Relaxed structures: Fe3Ga

A uniaxial stress strained Fe3Ga along [010]. Positive strain is tensile. Indices refer to the conventional cell of the ordered crystal (Immm). On the cubic axes of the simpler crystal in which Fe and Ga aren't told apart, [010] is of the type <110>. The atoms and the rest of the lattice relaxed, so that the only stress is the imposed one.

Fe3Ga (Immm), spin-polarized, relaxed in r2SCAN (our DFT code):
{"group": "Immm", "cell": {"a": 3.073, "b": 4.026, "c": 7.916}, "sites": [["Fe", "2a", 0, 0, 0], ["Fe", "4j", 0, 0.5, 0.258], ["Ga", "2c", 0, 0, 0.5]]}

Fe3Ga (Immm), spin-polarized, relaxed in PBEsol (our DFT code):
{"group": "Immm", "cell": {"a": 3.046, "b": 3.932, "c": 7.745}, "sites": [["Fe", "2a", 0, 0, 0], ["Fe", "4j", 0, 0.5, 0.2566], ["Ga", "2c", 0, 0, 0.5]]}

Fe3Ga (Immm), spin-polarized, relaxed in LDA (VASP):
{"group": "Immm", "cell": {"a": 2.938, "b": 3.862, "c": 7.686}, "sites": [["Fe", "2a", 0, 0, 0], ["Fe", "4j", 0, 0.5, 0.2582], ["Ga", "2c", 0, 0, 0.5]]}

Fe3Ga (Immm), spin-polarized, relaxed in HSE06 (our DFT code):
{"group": "Immm", "cell": {"a": 3.235, "b": 4.031, "c": 7.985}, "sites": [["Fe", "2a", 0, 0, 0], ["Fe", "4j", 0, 0.5, 0.2589], ["Ga", "2c", 0, 0, 0.5]]}

Fe3Ga (Immm), -1% uniaxial strain along [010], spin-polarized, relaxed in r2SCAN (our DFT code):
{"group": "Immm", "cell": {"a": 3.103, "b": 3.986, "c": 7.889}, "sites": [["Fe", "2a", 0, 0, 0], ["Fe", "4j", 0, 0.5, 0.258], ["Ga", "2c", 0, 0, 0.5]]}

Fe3Ga (Immm), -1% uniaxial strain along [010], spin-polarized, relaxed in PBEsol (our DFT code):
{"group": "Immm", "cell": {"a": 3.088, "b": 3.892, "c": 7.699}, "sites": [["Fe", "2a", 0, 0, 0], ["Fe", "4j", 0, 0.5, 0.2564], ["Ga", "2c", 0, 0, 0.5]]}

Fe3Ga (Immm), -1% uniaxial strain along [010], spin-polarized, relaxed in LDA (VASP) (doubtful):
{"group": "Immm", "cell": {"a": 2.977, "b": 3.823, "c": 7.636}, "sites": [["Fe", "2a", 0, 0, 0], ["Fe", "4j", 0, 0.5, 0.258], ["Ga", "2c", 0, 0, 0.5]]}

Fe3Ga (Immm), -1% uniaxial strain along [010], spin-polarized, relaxed in HSE06 (our DFT code):
{"group": "Immm", "cell": {"a": 3.267, "b": 3.991, "c": 7.96}, "sites": [["Fe", "2a", 0, 0, 0], ["Fe", "4j", 0, 0.5, 0.2589], ["Ga", "2c", 0, 0, 0.5]]}

Fe3Ga (Immm), +1% uniaxial strain along [010], spin-polarized, relaxed in r2SCAN (our DFT code):
{"group": "Immm", "cell": {"a": 3.042, "b": 4.066, "c": 7.945}, "sites": [["Fe", "2a", 0, 0, 0], ["Fe", "4j", 0, 0.5, 0.2579], ["Ga", "2c", 0, 0, 0.5]]}

Fe3Ga (Immm), +1% uniaxial strain along [010], spin-polarized, relaxed in PBEsol (our DFT code):
{"group": "Immm", "cell": {"a": 3.008, "b": 3.971, "c": 7.789}, "sites": [["Fe", "2a", 0, 0, 0], ["Fe", "4j", 0, 0.5, 0.2568], ["Ga", "2c", 0, 0, 0.5]]}

Fe3Ga (Immm), +1% uniaxial strain along [010], spin-polarized, relaxed in LDA (VASP):
{"group": "Immm", "cell": {"a": 2.902, "b": 3.9, "c": 7.731}, "sites": [["Fe", "2a", 0, 0, 0], ["Fe", "4j", 0, 0.5, 0.2584], ["Ga", "2c", 0, 0, 0.5]]}

Fe3Ga (Immm), +1% uniaxial strain along [010], spin-polarized, relaxed in HSE06 (our DFT code):
{"group": "Immm", "cell": {"a": 3.181, "b": 4.072, "c": 8.041}, "sites": [["Fe", "2a", 0, 0, 0], ["Fe", "4j", 0, 0.5, 0.2592], ["Ga", "2c", 0, 0, 0.5]]}

Fe3Ga (Immm), +2% uniaxial strain along [010], spin-polarized, relaxed in r2SCAN (our DFT code):
{"group": "Immm", "cell": {"a": 3.015, "b": 4.106, "c": 7.97}, "sites": [["Fe", "2a", 0, 0, 0], ["Fe", "4j", 0, 0.5, 0.2578], ["Ga", "2c", 0, 0, 0.5]]}

Fe3Ga (Immm), +2% uniaxial strain along [010], spin-polarized, relaxed in PBEsol (our DFT code):
{"group": "Immm", "cell": {"a": 2.975, "b": 4.01, "c": 7.825}, "sites": [["Fe", "2a", 0, 0, 0], ["Fe", "4j", 0, 0.5, 0.2569], ["Ga", "2c", 0, 0, 0.5]]}

Fe3Ga (Immm), +2% uniaxial strain along [010], spin-polarized, relaxed in LDA (VASP):
{"group": "Immm", "cell": {"a": 2.869, "b": 3.939, "c": 7.771}, "sites": [["Fe", "2a", 0, 0, 0], ["Fe", "4j", 0, 0.5, 0.2584], ["Ga", "2c", 0, 0, 0.5]]}

Fe3Ga (Immm), +2% uniaxial strain along [010], spin-polarized, relaxed in HSE06 (our DFT code):
{"group": "Immm", "cell": {"a": 3.132, "b": 4.112, "c": 8.098}, "sites": [["Fe", "2a", 0, 0, 0], ["Fe", "4j", 0, 0.5, 0.2596], ["Ga", "2c", 0, 0, 0.5]]}

Fe3Ga (Immm), +2% uniaxial strain along [010], other dimensions held, spin-polarized, relaxed in r2SCAN (our DFT code):
{"group": "Immm", "cell": {"a": 3.073, "b": 4.106, "c": 7.915}, "sites": [["Fe", "2a", 0, 0, 0], ["Fe", "4j", 0, 0.5, 0.2577], ["Ga", "2c", 0, 0, 0.5]]}

Fe3Ga (Immm), +2% uniaxial strain along [010], other dimensions held, spin-polarized, relaxed in PBEsol (our DFT code):
{"group": "Immm", "cell": {"a": 3.046, "b": 4.01, "c": 7.746}, "sites": [["Fe", "2a", 0, 0, 0], ["Fe", "4j", 0, 0.5, 0.2568], ["Ga", "2c", 0, 0, 0.5]]}

Fe3Ga (Immm), +2% uniaxial strain along [010], other dimensions held, spin-polarized, relaxed in LDA (VASP):
{"group": "Immm", "cell": {"a": 2.938, "b": 3.939, "c": 7.686}, "sites": [["Fe", "2a", 0, 0, 0], ["Fe", "4j", 0, 0.5, 0.258], ["Ga", "2c", 0, 0, 0.5]]}

Fe3Ga (Immm), +2% uniaxial strain along [010], other dimensions held, spin-polarized, relaxed in HSE06 (our DFT code):
{"group": "Immm", "cell": {"a": 3.233, "b": 4.112, "c": 7.986}, "sites": [["Fe", "2a", 0, 0, 0], ["Fe", "4j", 0, 0.5, 0.2588], ["Ga", "2c", 0, 0, 0.5]]}
